Relaxed structures: BeCd2Zn5Te8

One point defect at a time was put into BeCd2Zn5Te8: Te-on-Cd antisite (site 2 of 2); Te vacancy (site 3 of 8). The perfect cell has 48 atoms. Its lattice was held, and the atoms relaxed.

BeCd2Zn5Te8 (R3m), relaxed in r2SCAN+D3(BJ):
{"group": "R3m", "cell": {"a": 4.325, "c": 85.606}, "sites": [["Be", "3a", 0, 0, 0.563], ["Cd", "3a", 0, 0, 0.6856], ["Cd", "3a", 0, 0, 0.8135], ["Te", "3a", 0, 0, 0.0327], ["Te", "3a", 0, 0, 0.1606], ["Te", "3a", 0, 0, 0.2788], ["Te", "3a", 0, 0, 0.4067], ["Te", "3a", 0, 0, 0.5346], ["Te", "3a", 0, 0, 0.6529], ["Te", "3a", 0, 0, 0.7809], ["Te", "3a", 0, 0, 0.9045], ["Zn", "3a", 0, 0, 0.0633], ["Zn", "3a", 0, 0, 0.1912], ["Zn", "3a", 0, 0, 0.3095], ["Zn", "3a", 0, 0, 0.4374], ["Zn", "3a", 0, 0, 0.9353]]}

A neutral Te-on-Cd antisite (site 2 of 2) in BeCd2Zn5Te8 (R3m), 48-atom cell, spin-polarized, relaxed in HSE06:
48
Lattice="0 7.5671 0 -6.5533 3.7835 0 2.1844 1.2612 28.7471" pbc="T T T"
Cd -4.281 5.096 1.594
Cd 0.085 5.091 1.634
Cd -2.102 8.879 1.634
Te -2.107 3.841 2.765
Te -4.281 7.605 2.765
Te 0.1 7.625 2.754
Zn -2.072 3.868 5.402
Zn -4.239 7.622 5.402
Zn 0.155 7.656 5.388
Te -2.014 6.404 6.249
Te 0.103 2.615 6.26
Te -4.237 10.132 6.26
Zn 0.131 2.69 8.91
Zn -1.839 6.505 8.893
Zn -4.158 10.119 8.91
Te -4.107 5.196 9.378
Te 0.201 5.159 9.933
Te -1.985 8.945 9.933
Te -4.933 4.719 12.09
Cd -0.144 4.956 12.799
Cd -2.333 8.747 12.799
Te -2.442 3.755 13.867
Te -4.523 7.358 13.867
Te -0.211 7.445 14.099
Zn -2.282 3.731 16.52
Zn -4.463 7.509 16.52
Zn -0.098 7.51 16.722
Te -0.095 2.492 17.439
Te -4.442 10.022 17.439
Te -2.302 6.238 17.453
Be -0.083 2.495 19.86
Be -2.284 6.249 19.869
Be -4.434 10.031 19.86
Te -4.45 4.998 20.546
Te -0.075 5.006 20.546
Te -2.255 8.783 20.546
Zn -4.406 5.023 23.195
Zn -0.035 5.026 23.195
Zn -2.218 8.807 23.195
Te -2.216 3.765 24.059
Te -4.401 7.549 24.059
Te -0.031 7.549 24.064
Zn -2.177 3.782 26.703
Zn -4.366 7.574 26.703
Zn 0.013 7.574 26.706
Te 0.011 2.53 27.576
Te -2.173 6.313 27.55
Te -4.357 10.096 27.576

A neutral Te-on-Cd antisite (site 2 of 2) in BeCd2Zn5Te8 (R3m), 48-atom cell, spin-polarized, relaxed in PBEsol:
48
Lattice="0 7.4742 0 -6.4729 3.7371 0 2.1576 1.2457 28.4332" pbc="T T T"
Cd -4.229 5.033 1.56
Cd 0.085 5.028 1.617
Cd -2.076 8.771 1.617
Te -2.086 3.798 2.749
Te -4.227 7.506 2.749
Te 0.102 7.533 2.738
Zn 0.163 7.569 5.339
Zn -2.051 3.828 5.354
Zn -4.184 7.522 5.354
Te 0.098 2.589 6.196
Te -1.979 6.331 6.191
Te -4.182 10.002 6.196
Zn 0.14 2.682 8.818
Zn -1.777 6.449 8.808
Zn -4.08 9.992 8.818
Te -4.033 5.146 9.198
Te 0.226 5.111 9.846
Te -1.934 8.851 9.846
Te -4.914 4.637 11.871
Cd -0.156 4.875 12.678
Cd -2.329 8.639 12.678
Te -2.474 3.73 13.705
Te -4.48 7.204 13.705
Te -0.214 7.35 13.952
Zn -2.251 3.687 16.322
Zn -4.405 7.419 16.322
Zn -0.093 7.421 16.542
Te -0.092 2.468 17.238
Te -4.382 9.898 17.238
Te -2.274 6.162 17.254
Be -0.083 2.464 19.655
Be -2.253 6.173 19.664
Be -4.38 9.908 19.655
Te -4.398 4.935 20.325
Te -0.075 4.946 20.328
Te -2.227 8.674 20.328
Zn -4.355 4.96 22.946
Zn -0.037 4.964 22.948
Zn -2.192 8.697 22.948
Te -2.191 3.716 23.798
Te -4.35 7.455 23.798
Te -0.032 7.456 23.805
Zn -2.154 3.731 26.411
Zn -4.318 7.48 26.411
Zn 0.012 7.481 26.417
Te -2.15 6.233 27.236
Te 0.007 2.497 27.274
Te -4.306 9.969 27.274

A neutral Te-on-Cd antisite (site 2 of 2) in BeCd2Zn5Te8 (R3m), 48-atom cell, spin-polarized, relaxed in r2SCAN:
48
Lattice="0 7.5392 0 -6.5292 3.7696 0 2.1764 1.2565 28.6939" pbc="T T T"
Cd -4.261 5.079 1.581
Cd 0.089 5.074 1.626
Cd -2.091 8.849 1.626
Te -2.098 3.83 2.772
Te -4.261 7.577 2.772
Te 0.105 7.6 2.759
Zn -2.061 3.859 5.395
Zn -4.218 7.595 5.395
Zn 0.163 7.633 5.379
Te 0.106 2.609 6.243
Te -1.997 6.386 6.232
Te -4.216 10.096 6.243
Zn 0.146 2.684 8.881
Zn -1.823 6.487 8.864
Zn -4.132 10.094 8.881
Te -4.077 5.185 9.348
Te 0.211 5.145 9.896
Te -1.968 8.919 9.896
Te -4.948 4.682 12.059
Cd -0.153 4.931 12.754
Cd -2.335 8.711 12.754
Te -2.44 3.736 13.846
Te -4.514 7.328 13.846
Te -0.236 7.403 14.092
Zn -2.27 3.718 16.483
Zn -4.445 7.484 16.483
Zn -0.097 7.483 16.696
Te -0.093 2.485 17.4
Te -2.295 6.214 17.417
Te -4.423 9.986 17.4
Be -0.082 2.487 19.832
Be -2.276 6.225 19.842
Be -4.417 9.994 19.832
Te -4.434 4.979 20.53
Te -0.074 4.989 20.53
Te -2.246 8.75 20.53
Zn -4.393 5.003 23.166
Zn -0.037 5.006 23.166
Zn -2.212 8.773 23.166
Te -2.21 3.749 24.022
Te -4.388 7.52 24.022
Te -0.033 7.52 24.027
Zn -2.174 3.765 26.653
Zn -4.356 7.544 26.653
Zn 0.008 7.544 26.656
Te 0.006 2.518 27.519
Te -2.17 6.286 27.489
Te -4.346 10.055 27.519

A neutral Te-on-Cd antisite (site 2 of 2) in BeCd2Zn5Te8 (R3m), 48-atom cell, spin-polarized, relaxed in r2SCAN+D3(BJ):
48
Lattice="0 7.4907 0 -6.4871 3.7453 0 2.1624 1.2484 28.5353" pbc="T T T"
Cd -4.228 5.05 1.567
Cd 0.092 5.042 1.615
Cd -2.074 8.795 1.615
Te 0.109 7.554 2.747
Te -2.081 3.808 2.764
Te -4.23 7.53 2.764
Zn -2.044 3.838 5.374
Zn -4.186 7.547 5.374
Zn 0.171 7.589 5.352
Te 0.111 2.595 6.217
Te -1.977 6.35 6.202
Te -4.184 10.034 6.217
Zn 0.168 2.674 8.841
Zn -1.785 6.46 8.817
Zn -4.087 10.045 8.841
Te -4.024 5.168 9.31
Te 0.229 5.121 9.848
Te -1.938 8.874 9.848
Te -4.963 4.625 11.985
Cd -0.18 4.885 12.677
Cd -2.347 8.638 12.677
Te -2.464 3.705 13.759
Te -4.511 7.25 13.759
Te -0.263 7.339 14.025
Zn -2.258 3.694 16.38
Zn -4.417 7.433 16.38
Zn -0.095 7.436 16.615
Te -0.094 2.473 17.301
Te -2.283 6.173 17.319
Te -4.393 9.918 17.301
Be -0.083 2.472 19.723
Be -2.263 6.184 19.734
Be -4.388 9.928 19.723
Te -4.409 4.945 20.41
Te -0.075 4.957 20.412
Te -2.232 8.693 20.412
Zn -4.363 4.972 23.033
Zn -0.036 4.975 23.034
Zn -2.196 8.717 23.034
Te -2.195 3.725 23.886
Te -4.358 7.472 23.886
Te -0.031 7.473 23.892
Zn -2.159 3.74 26.503
Zn -4.327 7.496 26.503
Zn 0.01 7.497 26.508
Te -2.155 6.246 27.334
Te 0.007 2.502 27.366
Te -4.317 9.991 27.366

A neutral Te vacancy (site 3 of 8) in BeCd2Zn5Te8 (R3m), 48-atom cell, relaxed in HSE06:
47
Lattice="0 7.5671 0 -6.5533 3.7835 0 2.1844 1.2612 28.7471" pbc="T T T"
Cd -4.504 4.966 1.692
Cd -0.098 5.008 1.686
Cd -2.265 8.762 1.686
Te -2.294 3.734 2.85
Te -4.467 7.497 2.85
Te -0.128 7.493 2.944
Zn -2.343 3.776 5.494
Zn -4.455 7.433 5.494
Zn -0.295 7.397 5.63
Te -0.161 2.43 6.333
Te -4.529 9.996 6.333
Te -2.43 6.164 6.673
Zn -0.589 2.777 8.86
Zn -4.443 9.452 8.86
Zn -2.719 5.997 9.597
Te -0.097 5.025 10.026
Te -2.25 8.754 10.026
Cd -3.991 5.263 11.827
Cd 0.193 5.122 12.935
Cd -2.021 8.956 12.935
Te 0.415 7.807 13.57
Te -2.178 3.999 13.776
Te -4.179 7.464 13.776
Zn 0.209 7.688 16.269
Zn -2.072 3.892 16.417
Zn -4.219 7.61 16.417
Te 0.12 2.601 17.284
Te -1.994 6.416 17.277
Te -4.24 10.154 17.284
Be 0.105 2.574 19.72
Be -2.043 6.388 19.714
Be -4.272 10.154 19.72
Te -4.263 5.106 20.432
Te 0.103 5.1 20.45
Te -2.085 8.89 20.45
Zn -4.317 5.075 23.104
Zn 0.051 5.074 23.117
Zn -2.133 8.858 23.117
Te -2.141 3.81 24.031
Te -4.325 7.591 24.031
Te 0.045 7.593 24.033
Zn -2.194 3.779 26.691
Zn -4.377 7.561 26.691
Zn -0.009 7.562 26.698
Te -0.014 2.515 27.609
Te -2.206 6.293 27.613
Te -4.382 10.081 27.609

A neutral Te vacancy (site 3 of 8) in BeCd2Zn5Te8 (R3m), 48-atom cell, relaxed in PBEsol:
47
Lattice="0 7.4742 0 -6.4729 3.7371 0 2.1576 1.2457 28.4332" pbc="T T T"
Cd -4.432 4.916 1.676
Cd -0.075 4.958 1.669
Cd -2.217 8.667 1.669
Te -2.246 3.701 2.841
Te -4.391 7.416 2.841
Te -0.108 7.412 2.936
Zn -2.296 3.729 5.457
Zn -4.391 7.358 5.457
Zn -0.273 7.317 5.586
Te -0.14 2.406 6.282
Te -4.46 9.887 6.282
Te -2.387 6.096 6.615
Zn -0.566 2.734 8.791
Zn -4.388 9.354 8.791
Zn -2.655 5.941 9.428
Te -0.112 4.975 9.942
Te -2.22 8.627 9.942
Cd -3.957 5.189 11.581
Cd 0.172 5.052 12.824
Cd -2.012 8.835 12.824
Te 0.431 7.723 13.402
Te -2.211 3.964 13.606
Te -4.145 7.314 13.606
Zn 0.194 7.586 16.068
Zn -2.065 3.837 16.216
Zn -4.182 7.504 16.216
Te 0.101 2.563 17.073
Te -1.979 6.332 17.067
Te -4.203 10.017 17.073
Be 0.087 2.537 19.507
Be -2.034 6.3 19.502
Be -4.232 10.018 19.507
Te -4.221 5.037 20.207
Te 0.09 5.029 20.23
Te -2.072 8.774 20.23
Zn -4.268 5.01 22.852
Zn 0.046 5.009 22.869
Zn -2.112 8.747 22.869
Te -2.118 3.762 23.77
Te -4.274 7.496 23.77
Te 0.043 7.499 23.771
Zn -2.16 3.738 26.402
Zn -4.316 7.472 26.402
Zn -0.002 7.473 26.408
Te -0.005 2.489 27.306
Te -2.17 6.221 27.311
Te -4.32 9.962 27.306

A neutral Te vacancy (site 3 of 8) in BeCd2Zn5Te8 (R3m), 48-atom cell, relaxed in r2SCAN:
47
Lattice="0 7.5392 0 -6.5292 3.7696 0 2.1764 1.2565 28.6939" pbc="T T T"
Cd -4.49 4.947 1.688
Cd -0.097 4.99 1.68
Cd -2.256 8.73 1.68
Te -2.285 3.721 2.864
Te -4.449 7.469 2.864
Te -0.129 7.465 2.959
Zn -2.332 3.758 5.497
Zn -4.441 7.41 5.497
Zn -0.292 7.371 5.629
Te -0.157 2.42 6.332
Te -4.512 9.963 6.332
Te -2.421 6.141 6.662
Zn -0.591 2.767 8.846
Zn -4.428 9.414 8.846
Zn -2.692 5.985 9.552
Te -0.098 5.004 10.009
Te -2.245 8.722 10.009
Cd -3.975 5.244 11.74
Cd 0.19 5.101 12.922
Cd -2.017 8.923 12.922
Te 0.423 7.784 13.537
Te -2.188 3.993 13.746
Te -4.165 7.417 13.746
Zn 0.207 7.659 16.223
Zn -2.067 3.877 16.373
Zn -4.205 7.581 16.373
Te 0.117 2.591 17.234
Te -1.987 6.392 17.229
Te -4.227 10.115 17.234
Be 0.102 2.564 19.683
Be -2.036 6.364 19.678
Be -4.258 10.115 19.683
Te -4.249 5.086 20.41
Te 0.1 5.08 20.429
Te -2.08 8.856 20.429
Zn -4.301 5.056 23.07
Zn 0.051 5.055 23.084
Zn -2.126 8.825 23.084
Te -2.133 3.796 23.991
Te -4.308 7.563 23.991
Te 0.045 7.565 23.993
Zn -2.182 3.768 26.64
Zn -4.357 7.535 26.64
Zn -0.005 7.536 26.646
Te -0.01 2.508 27.552
Te -2.194 6.273 27.557
Te -4.362 10.046 27.552

A neutral Te vacancy (site 3 of 8) in BeCd2Zn5Te8 (R3m), 48-atom cell, relaxed in r2SCAN+D3(BJ):
47
Lattice="0 7.4907 0 -6.4871 3.7453 0 2.1624 1.2484 28.5353" pbc="T T T"
Cd -4.453 4.919 1.682
Cd -0.086 4.964 1.669
Cd -2.231 8.679 1.669
Te -2.259 3.702 2.859
Te -4.41 7.429 2.859
Te -0.119 7.422 2.956
Zn -2.302 3.735 5.479
Zn -4.403 7.375 5.479
Zn -0.275 7.332 5.612
Te -0.139 2.409 6.315
Te -4.471 9.911 6.315
Te -2.395 6.108 6.635
Zn -0.548 2.735 8.828
Zn -4.393 9.394 8.828
Zn -2.695 5.935 9.467
Te -0.107 4.988 9.964
Te -2.221 8.649 9.964
Cd -3.998 5.182 11.626
Cd 0.175 5.054 12.857
Cd -2.023 8.86 12.857
Te 0.413 7.729 13.454
Te -2.209 3.971 13.659
Te -4.152 7.338 13.659
Zn 0.201 7.606 16.125
Zn -2.063 3.848 16.271
Zn -4.186 7.525 16.271
Te 0.108 2.571 17.133
Te -1.978 6.349 17.126
Te -4.206 10.044 17.133
Be 0.095 2.546 19.572
Be -2.029 6.319 19.566
Be -4.235 10.045 19.572
Te 0.096 5.044 20.31
Te -4.224 5.052 20.288
Te -2.07 8.797 20.31
Zn -4.273 5.024 22.935
Zn 0.051 5.023 22.952
Zn -2.112 8.769 22.952
Te -2.118 3.773 23.856
Te -4.279 7.515 23.856
Te 0.047 7.518 23.858
Zn -2.163 3.748 26.491
Zn -4.323 7.489 26.491
Zn 0 7.49 26.497
Te -0.003 2.495 27.4
Te -2.173 6.236 27.408
Te -4.328 9.985 27.4
